Tetragonal NiAgRu2 from first principles

NiAgRu2 was derived from NiAgCu2 (P4/mmm; itself made from Cu by substitution) by replacing Cu by Ru.

How was it computed?
PBEsol: plane-wave DFT, gave the structure
PET-OMat-S: machine-learned potential, relaxed for itself

Computing times, on virtual CPUs of a shared Intel Xeon (Granite Rapids) server
Method | k-points | One run
PBEsol | 9×9×10 | 38 s on 1 CPU
r2SCAN | 9×9×10 | 19 s on 1 CPU
PET-OMat-S | n/a | under 1 s on 1 CPU
One run is the wall time to compute the 4-atom cell from scratch, at fixed geometry with those k-points, plus any analysis of its bands, orbitals and charges, which differs between methods.

PBEsol: This metal's phonons change too much with the k-mesh or smearing to give. The properties listed below are for a state with no moment on Ni. The plasma energy is the unscreened one, from the bands' slopes on the Fermi surface, which was sampled on a fine grid of its own, and not on the k-mesh. It is not the plasmon's energy, which is shifted by transitions between bands. Among metals that have been measured, Drude fits to optical data mostly come within 10% of such values for simple and noble metals. They are up to about 40% lower for transition metals and their compounds, and lower still for strongly correlated ones. The mean over directions is a root mean square. The product ρλ of resistivity and mean free path follows from the Fermi surface alone, which was sampled on a fine grid of its own, and not on the k-mesh. It assumes one mean free path λ for all electrons, and gives neither ρ nor λ by itself. The smaller it is, the less resistivity a thin film's or wire's surfaces add. As a guide to real films it is rough: among metals that have been measured, fits to resistivity against thickness match it for some, and are larger for most, at times tenfold. The mean over directions is a harmonic one.

Where are the atoms?
{"space_group": "P4/mmm (No. 123)", "abc_angstrom": [3.652, 3.652, 4.023], "angles": [90, 90, 90], "sites": [["Ni", "1a", 0, 0, 0], ["Ru", "2e", 0, 0.5, 0.5], ["Ag", "1c", 0.5, 0.5, 0]]}

What does the calculation predict?
Property | PBEsol | PET-OMat-S
Formation energy (eV/atom) | 0.510 | 0.517
Volume per atom (Å³) | 13.41 | 13.92
Drude plasma energy (mean over directions), in eV | 6.42 | n/a
Resistivity times mean free path, ρλ (mean over directions), in 10⁻¹⁶ Ω m² | 5.44 | n/a

It has no band gap in PBEsol, and the states at the Fermi level are mainly Ru d.

What is known of its stability?
At 0 K, PBEsol finds no imaginary vibration at the zone centre, though PET-OMat-S finds it unstable, with imaginary vibration in a supercell of 32 atoms (down to 61i cm⁻¹). In PBEsol it is unstable against its elements.